Relaxed structures: Ti3NbN4

In Ti3NbN4, every Ti atom was replaced by V, Zr or Mo. Each began in the structure of Ti3NbN4, and the atoms and the lattice relaxed within its symmetry.

Ti3NbN4 (P4/mmm), relaxed in r2SCAN:
{"group": "P4/mmm", "cell": {"a": 3.033, "c": 8.549}, "sites": [["N", "1a", 0, 0, 0], ["N", "1b", 0, 0, 0.5], ["N", "2h", 0.5, 0.5, 0.2443], ["Nb", "1d", 0.5, 0.5, 0.5], ["Ti", "1c", 0.5, 0.5, 0], ["Ti", "2g", 0, 0, 0.246]]}

Ti3NbN4 (P4/mmm), relaxed in r2SCAN+D3(BJ)-ATM:
{"group": "P4/mmm", "cell": {"a": 3.027, "c": 8.528}, "sites": [["N", "1a", 0, 0, 0], ["N", "1b", 0, 0, 0.5], ["N", "2h", 0.5, 0.5, 0.2443], ["Nb", "1d", 0.5, 0.5, 0.5], ["Ti", "1c", 0.5, 0.5, 0], ["Ti", "2g", 0, 0, 0.2462]]}

V3NbN4 (P4/mmm), unstable to distortion according to a learned potential, relaxed in r2SCAN:
{"group": "P4/mmm", "cell": {"a": 2.977, "c": 8.355}, "sites": [["N", "1a", 0, 0, 0], ["N", "1b", 0, 0, 0.5], ["N", "2h", 0.5, 0.5, 0.2431], ["Nb", "1d", 0.5, 0.5, 0.5], ["V", "1c", 0.5, 0.5, 0], ["V", "2g", 0, 0, 0.2368]]}

V3NbN4 (P4/mmm), unstable to distortion according to a learned potential, relaxed in PBEsol:
{"group": "P4/mmm", "cell": {"a": 2.957, "c": 8.297}, "sites": [["N", "1a", 0, 0, 0], ["N", "1b", 0, 0, 0.5], ["N", "2h", 0.5, 0.5, 0.2426], ["Nb", "1d", 0.5, 0.5, 0.5], ["V", "1c", 0.5, 0.5, 0], ["V", "2g", 0, 0, 0.2378]]}

V3NbN4 (P4/mmm), unstable to distortion according to a learned potential, relaxed in r2SCAN+D3(BJ)-ATM:
{"group": "P4/mmm", "cell": {"a": 2.971, "c": 8.336}, "sites": [["N", "1a", 0, 0, 0], ["N", "1b", 0, 0, 0.5], ["N", "2h", 0.5, 0.5, 0.2431], ["Nb", "1d", 0.5, 0.5, 0.5], ["V", "1c", 0.5, 0.5, 0], ["V", "2g", 0, 0, 0.237]]}

Zr3NbN4 (P4/mmm), unstable to distortion according to a learned potential, relaxed in r2SCAN+D3(BJ)-ATM:
{"group": "P4/mmm", "cell": {"a": 3.204, "c": 9.088}, "sites": [["N", "1a", 0, 0, 0], ["N", "1b", 0, 0, 0.5], ["N", "2h", 0.5, 0.5, 0.2502], ["Nb", "1d", 0.5, 0.5, 0.5], ["Zr", "1c", 0.5, 0.5, 0], ["Zr", "2g", 0, 0, 0.2581]]}

Mo3NbN4 (P4/mmm), unstable to distortion according to a learned potential, relaxed in PBEsol:
{"group": "P4/mmm", "cell": {"a": 3.054, "c": 8.612}, "sites": [["Mo", "1c", 0.5, 0.5, 0], ["Mo", "2g", 0, 0, 0.2489], ["N", "1a", 0, 0, 0], ["N", "1b", 0, 0, 0.5], ["N", "2h", 0.5, 0.5, 0.2466], ["Nb", "1d", 0.5, 0.5, 0.5]]}

Mo3NbN4 (P4/mmm), unstable to distortion according to a learned potential, relaxed in r2SCAN+D3(BJ)-ATM:
{"group": "P4/mmm", "cell": {"a": 3.07, "c": 8.655}, "sites": [["Mo", "1c", 0.5, 0.5, 0], ["Mo", "2g", 0, 0, 0.249], ["N", "1a", 0, 0, 0], ["N", "1b", 0, 0, 0.5], ["N", "2h", 0.5, 0.5, 0.2469], ["Nb", "1d", 0.5, 0.5, 0.5]]}

Mo3NbN4 (P4/mmm), held on the lattice of Ti3NbN4, relaxed in r2SCAN:
{"group": "P4/mmm", "cell": {"a": 3.033, "c": 8.548}, "sites": [["Mo", "1c", 0.5, 0.5, 0], ["Mo", "2g", 0, 0, 0.2494], ["N", "1a", 0, 0, 0], ["N", "1b", 0, 0, 0.5], ["N", "2h", 0.5, 0.5, 0.2468], ["Nb", "1d", 0.5, 0.5, 0.5]]}

Mo3NbN4 (P4/mmm), held on the lattice of Ti3NbN4, relaxed in PBEsol:
{"group": "P4/mmm", "cell": {"a": 3.013, "c": 8.49}, "sites": [["Mo", "1c", 0.5, 0.5, 0], ["Mo", "2g", 0, 0, 0.2493], ["N", "1a", 0, 0, 0], ["N", "1b", 0, 0, 0.5], ["N", "2h", 0.5, 0.5, 0.2467], ["Nb", "1d", 0.5, 0.5, 0.5]]}

Mo3NbN4 (P4/mmm), held on the lattice of Ti3NbN4, relaxed in r2SCAN+D3(BJ)-ATM:
{"group": "P4/mmm", "cell": {"a": 3.027, "c": 8.528}, "sites": [["Mo", "1c", 0.5, 0.5, 0], ["Mo", "2g", 0, 0, 0.2495], ["N", "1a", 0, 0, 0], ["N", "1b", 0, 0, 0.5], ["N", "2h", 0.5, 0.5, 0.2469], ["Nb", "1d", 0.5, 0.5, 0.5]]}
